Relaxed structures: Ba2Nb5O9

In Ba2Nb5O9, one O atom in 18 (site 4 of 4) was replaced by N or F. All runs used one cell of 32 atoms, in which the atoms and the lattice relaxed.

N substituting for O (site 4 of 4) in Ba2Nb5O9 (P4/mmm), 1 in 18, relaxed in r2SCAN:
32
Lattice="-4.1752 4.1785 0 -4.1752 -4.1785 0 4.1752 0 12.2756" pbc="T T T"
O -2.072 -2.089 1.952
O -2.103 2.089 1.952
Ba -4.175 0.013 2.09
Ba 0 -0.013 2.09
N -4.175 -2.089 4.03
O -6.263 0 4.021
O -2.088 0 4.021
O -4.175 2.089 4.023
Nb -2.157 -2.089 4.12
Nb -2.018 2.089 4.12
Nb -6.263 0 6.134
Nb -2.088 0 6.134
Nb -4.175 2.089 6.118
Nb 0 2.089 6.142
O -4.175 0.01 6.167
O 0 -0.01 6.167
Nb -2.079 -2.089 8.14
Nb -2.096 2.089 8.14
O 0 -2.089 8.257
O -2.088 0 8.257
O 2.088 0 8.257
O 0 2.089 8.283
Ba -4.175 -0.004 10.218
Ba 0 0.004 10.218
O -2.076 -2.089 10.299
O -2.099 2.089 10.299
O 0 2.089 12.244
Nb -2.086 -2.089 12.273
O 0 -2.089 12.273
Nb 2.086 -2.089 12.273
O -2.088 0 12.263
O 2.088 0 12.263

N substituting for O (site 4 of 4) in Ba2Nb5O9 (P4/mmm), 1 in 18, relaxed in PBEsol:
32
Lattice="-4.1494 4.1516 0 -4.1494 -4.1516 0 4.1494 0 12.1898" pbc="T T T"
O -4.149 -2.076 0
O -2.055 -2.076 1.953
O -2.094 2.076 1.953
Ba -4.149 0.006 2.071
Ba 0 -0.006 2.071
N -4.149 -2.076 3.994
O -6.224 0 3.991
O -2.075 0 3.991
O -4.149 2.076 3.989
Nb -2.139 -2.076 4.078
Nb -2.01 2.076 4.078
Nb -6.224 0 6.092
O -4.149 0.009 6.121
Nb -2.075 0 6.092
O 0 -0.009 6.121
Nb -4.149 2.076 6.071
Nb 0 2.076 6.099
Nb -2.067 -2.076 8.1
Nb -2.082 2.076 8.1
O 0 -2.076 8.199
O -2.075 0 8.203
O 2.075 0 8.203
O 0 2.076 8.231
Ba -4.149 -0.004 10.149
Ba 0 0.004 10.149
O -2.061 -2.076 10.213
O -2.088 2.076 10.213
Nb -2.074 -2.076 12.188
Nb 2.074 -2.076 12.188
O -2.075 0 12.177
O 2.075 0 12.177
O 0 2.076 12.155

F substituting for O (site 4 of 4) in Ba2Nb5O9 (P4/mmm), 1 in 18, relaxed in r2SCAN:
32
Lattice="-4.2104 4.1775 0 -4.2104 -4.1775 0 4.2104 0 12.2352" pbc="T T T"
Nb -6.31 -2.089 0
O -4.21 -2.089 0.012
Nb -2.111 -2.089 0
O -6.316 0 0.009
O -2.105 0 0.009
O -4.21 2.089 0.017
O -2.103 -2.089 1.982
Ba -4.21 0.027 1.998
Ba 0 -0.027 1.998
O -2.108 2.089 1.982
F -4.21 -2.089 3.921
O -6.316 0 4
O -2.105 0 4
O -4.21 2.089 3.999
Nb -2.014 -2.089 4.137
Nb -2.197 2.089 4.137
Nb 0 -2.089 6.137
O -4.21 -0.011 6.109
Nb -2.105 0 6.119
O 0 0.011 6.109
Nb 2.105 0 6.119
Nb 0 2.089 6.199
Nb -2.1 -2.089 8.116
Nb -2.11 2.089 8.116
O 0 -2.089 8.231
O -2.105 0 8.234
O 2.105 0 8.234
O 0 2.089 8.248
Ba -4.21 0 10.171
Ba 0 0 10.171
O -2.104 -2.089 10.276
O -2.106 2.089 10.276

F substituting for O (site 4 of 4) in Ba2Nb5O9 (P4/mmm), 1 in 18, relaxed in PBEsol:
32
Lattice="-4.1785 4.1501 0 -4.1785 -4.1501 0 4.1785 0 12.163" pbc="T T T"
Nb -6.261 -2.075 0
O -4.178 -2.075 0.011
Nb -2.095 -2.075 0
O -6.268 0 0.009
O -2.089 0 0.009
O -4.178 2.075 0.018
O -2.087 -2.075 1.984
Ba -4.178 0.033 1.976
Ba 0 -0.033 1.976
O -2.092 2.075 1.984
F -4.178 -2.075 3.895
O -6.268 0 3.975
O -2.089 0 3.975
O -4.178 2.075 3.967
Nb -2 -2.075 4.096
Nb -2.178 2.075 4.096
Nb 0 -2.075 6.102
O -4.178 -0.008 6.09
Nb -2.089 0 6.081
O 0 0.008 6.09
Nb 2.089 0 6.081
Nb 0 2.075 6.151
Nb -2.086 -2.075 8.086
Nb -2.093 2.075 8.086
O 0 -2.075 8.189
O -2.089 0 8.185
O 2.089 0 8.185
O 0 2.075 8.197
Ba -4.178 0.001 10.11
Ba 0 -0.001 10.11
O -2.089 -2.075 10.201
O -2.089 2.075 10.201
